Crystal record: WTiMo2Se8 (Pm)

This crystal was derived from WTiMo2Te8 (Pm; itself made from MoTe2 by substitution) by replacing Te by Se.

How was it computed?
VASP relaxed the cell in PBE+D3(BJ), with PBE PAW potentials (Ti_sv, Se, Mo_sv, W_sv), a 450 eV cutoff, Gaussian smearing of 0.1 eV.

Computing times, on virtual CPUs of a shared server
Method | k-points | One run
PBE+D3(BJ) (VASP) | 5×9×3 | 2.7 min on 4 CPUs
r2SCAN+rVV10 (VASP) | 5×9×3 | 6.7 min on 8 CPUs
One run is the wall time to compute the 12-atom cell from scratch, at fixed geometry with those k-points, plus any analysis of its bands, orbitals and charges, which differs between methods.

A machine-learned potential finds that this structure, once disturbed, distorts and gains at least 11 meV per atom. The density of states is a broadened average over interpolated bands, and can be 20% or more from the value at the Fermi level itself. The k-mesh alone can make changes of about 3% in the density of states, so its trend here is hardly resolved.

Where are the atoms?
The crystal is monoclinic (Pm). Its primitive cell in extended XYZ format, in Å:
12
Lattice="-0.6315 5.8312 0 0 0 3.3184 12.662 -0.3861 0" pbc="T T T"
Ti 6.175 1.284 1.659
Mo -0.046 1.121 0
Mo 5.868 4.168 0
Se 10.985 1.923 1.659
Se 1.034 3.519 0
Se 10.228 4.737 0
Se 1.787 0.688 1.659
Se 7.72 2.41 0
Se 4.319 3.024 1.659
Se 7.376 5.367 1.659
Se 4.669 0.124 0
W 12.067 4.307 1.659

What does the calculation predict?
Property | PBE+D3(BJ)
Formation energy (eV/atom) | −0.625
Volume per atom (Å³) | 20.35
Density of states within 0.4 eV of E_F (states/eV per atom) | 0.42

It has no band gap in PBE+D3(BJ), and the states at the Fermi level are mainly Mo d and Se p.